Relaxed structures: YAuBi2

One point defect at a time was put into YAuBi2: Y vacancy; Au vacancy; Bi vacancy (12-fold site). The perfect cell has 32 atoms. Its lattice was held, and the atoms relaxed.

YAuBi2 (C2/m), relaxed in r2SCAN:
{"group": "C2/m", "cell": {"a": 6.515, "b": 6.515, "c": 10.437, "beta": 108.19}, "sites": [["Au", "4h", 0, 0.2499, 0.5], ["Bi", "4e", 0.25, 0.25, 0], ["Bi", "4i", 0.1539, 0.5, 0.3073], ["Y", "4i", 0.1383, 0, 0.2752]]}

A neutral Y vacancy in YAuBi2 (C2/m), 32-atom cell, relaxed in r2SCAN:
31
Lattice="-9.2136 0 0 0 9.2136 0 2.3034 2.3034 -9.9155" pbc="T T T"
Bi -2.263 4.564 -9.881
Bi 0.047 6.874 -9.887
Bi -4.649 6.951 -9.881
Bi -2.34 9.26 -9.887
Y -6.906 2.307 -7.284
Y -2.29 2.297 -7.111
Y -6.916 6.923 -7.111
Bi -4.494 4.719 -6.88
Bi -0.114 4.724 -6.81
Bi -4.49 9.1 -6.81
Bi -0.115 9.099 -6.829
Au -4.724 2.328 -5.081
Au 0.138 2.311 -5.079
Au -6.886 4.49 -5.081
Au -6.903 9.351 -5.079
Au -2.339 4.747 -4.884
Au -4.467 6.875 -4.884
Au -0.168 6.903 -4.872
Au -2.311 9.046 -4.872
Bi -2.311 2.306 -3.232
Bi -6.907 6.903 -3.232
Bi -6.895 2.318 -2.95
Bi -2.32 6.893 -2.834
Y -4.647 4.567 -2.708
Y 0.032 4.567 -2.733
Y -4.647 9.246 -2.733
Y 0.039 9.252 -2.748
Bi -2.332 0.044 -0.026
Bi -0.035 2.336 -0.025
Bi -9.169 6.882 -0.026
Bi -6.877 9.179 -0.025

A neutral Y vacancy in YAuBi2 (C2/m), 32-atom cell, relaxed in PBEsol:
31
Lattice="-9.2465 0 0 0 9.2465 0 2.3116 2.3116 -9.5004" pbc="T T T"
Bi -2.283 4.607 -9.471
Bi 0.018 6.9 -9.476
Bi -4.64 6.963 -9.471
Bi -2.347 9.265 -9.476
Y -6.934 2.313 -6.971
Y -2.3 2.308 -6.822
Y -6.938 6.947 -6.822
Bi -4.517 4.73 -6.659
Bi -0.111 4.736 -6.584
Bi -4.511 9.135 -6.584
Bi -0.117 9.13 -6.614
Au -4.712 2.334 -4.854
Au -6.912 4.534 -4.854
Au 0.103 2.308 -4.845
Au -6.939 9.35 -4.845
Au -2.351 4.764 -4.692
Au -4.483 6.896 -4.692
Au -0.147 6.938 -4.672
Au -2.309 9.1 -4.672
Bi -2.319 2.32 -3.009
Bi -6.926 6.928 -3.009
Bi -6.92 2.326 -2.789
Bi -2.321 6.925 -2.664
Y -4.663 4.584 -2.614
Y 0.034 4.584 -2.646
Y -4.663 9.28 -2.646
Y 0.04 9.286 -2.628
Bi -2.332 0.039 -0.012
Bi -0.028 2.333 -0.014
Bi -9.208 6.915 -0.012
Bi -6.914 9.219 -0.014

A neutral Au vacancy in YAuBi2 (C2/m), 32-atom cell, relaxed in r2SCAN:
{"group": "C2", "cell": {"a": 13.03, "b": 13.03, "c": 10.437, "beta": 108.19}, "sites": [["Au", "2b", 0, 0.1255, 0.5], ["Au", "2b", 0, 0.6253, 0.5], ["Au", "2b", 0, 0.87, 0.5], ["Au", "4c", 0.2429, 0.625, 0.4863], ["Au", "4c", 0.2496, 0.8754, 0.498], ["Bi", "4c", 0.0729, 0.7533, 0.3024], ["Bi", "4c", 0.0791, 0.2532, 0.3233], ["Bi", "4c", 0.1221, 0.1259, 0.9924], ["Bi", "4c", 0.1245, 0.3743, 0.0006], ["Bi", "4c", 0.1262, 0.6239, 0.0026], ["Bi", "4c", 0.1263, 0.8756, 0.0008], ["Bi", "4c", 0.1666, 0.4977, 0.6809], ["Bi", "4c", 0.1696, 0.997, 0.6908], ["Y", "4c", 0.0685, 0.4993, 0.2736], ["Y", "4c", 0.0741, 0.0072, 0.2727], ["Y", "4c", 0.1793, 0.25, 0.7226], ["Y", "4c", 0.189, 0.7441, 0.7304]]}

A neutral Au vacancy in YAuBi2 (C2/m), 32-atom cell, relaxed in PBEsol:
{"group": "C2", "cell": {"a": 13.076, "b": 13.076, "c": 10.047, "beta": 108.99}, "sites": [["Au", "2b", 0, 0.1239, 0.5], ["Au", "2b", 0, 0.6267, 0.5], ["Au", "2b", 0, 0.8725, 0.5], ["Au", "4c", 0.2457, 0.6255, 0.4903], ["Au", "4c", 0.2486, 0.8748, 0.4992], ["Bi", "4c", 0.0722, 0.7527, 0.2976], ["Bi", "4c", 0.0766, 0.2531, 0.3169], ["Bi", "4c", 0.123, 0.1265, 0.9945], ["Bi", "4c", 0.1237, 0.3744, 0.0002], ["Bi", "4c", 0.126, 0.6234, 0.0019], ["Bi", "4c", 0.1264, 0.8755, 0.0001], ["Bi", "4c", 0.1679, 0.4971, 0.6853], ["Bi", "4c", 0.1719, 0.9976, 0.6977], ["Y", "4c", 0.0687, 0.4992, 0.276], ["Y", "4c", 0.0743, 0.0064, 0.2734], ["Y", "4c", 0.179, 0.2505, 0.7224], ["Y", "4c", 0.1875, 0.7443, 0.7282]]}

A neutral Bi vacancy (12-fold site) in YAuBi2 (C2/m), 32-atom cell, relaxed in r2SCAN:
{"group": "P-1", "cell": {"a": 9.214, "b": 9.214, "c": 10.437, "alpha": 102.75, "beta": 102.75, "gamma": 90.0}, "sites": [["Au", "2i", 0.1257, 0.6125, 0.501], ["Au", "2i", 0.1287, 0.1421, 0.5067], ["Au", "2i", 0.3745, 0.8562, 0.4921], ["Au", "2i", 0.3746, 0.3852, 0.4995], ["Bi", "1a", 0, 0, 0], ["Bi", "1d", 0.5, 0, 0], ["Bi", "1e", 0.5, 0.5, 0], ["Bi", "2i", 0.17, 0.43, 0.7102], ["Bi", "2i", 0.1739, 0.9218, 0.6842], ["Bi", "2i", 0.2392, 0.2547, 0.9965], ["Bi", "2i", 0.2415, 0.745, 0.0041], ["Bi", "2i", 0.3171, 0.5683, 0.2917], ["Bi", "2i", 0.3325, 0.0784, 0.3147], ["Y", "2i", 0.068, 0.3068, 0.2735], ["Y", "2i", 0.0702, 0.8289, 0.2814], ["Y", "2i", 0.4306, 0.1825, 0.7271], ["Y", "2i", 0.431, 0.685, 0.7326]]}

A neutral Bi vacancy (12-fold site) in YAuBi2 (C2/m), 32-atom cell, relaxed in PBEsol:
{"group": "P-1", "cell": {"a": 9.246, "b": 9.246, "c": 10.047, "alpha": 103.3, "beta": 103.3, "gamma": 90.0}, "sites": [["Au", "2i", 0.1247, 0.617, 0.5], ["Au", "2i", 0.1277, 0.1355, 0.5058], ["Au", "2i", 0.3748, 0.8652, 0.4957], ["Au", "2i", 0.3752, 0.3821, 0.5017], ["Bi", "1a", 0, 0, 0], ["Bi", "1d", 0.5, 0, 0], ["Bi", "1e", 0.5, 0.5, 0], ["Bi", "2i", 0.1726, 0.4294, 0.7132], ["Bi", "2i", 0.1746, 0.9228, 0.6941], ["Bi", "2i", 0.2395, 0.2551, 0.9981], ["Bi", "2i", 0.241, 0.7447, 0.0028], ["Bi", "2i", 0.318, 0.5708, 0.2899], ["Bi", "2i", 0.3281, 0.0771, 0.3061], ["Y", "2i", 0.0703, 0.3121, 0.2793], ["Y", "2i", 0.0709, 0.8286, 0.2837], ["Y", "2i", 0.4305, 0.1787, 0.7241], ["Y", "2i", 0.4313, 0.6838, 0.7268]]}
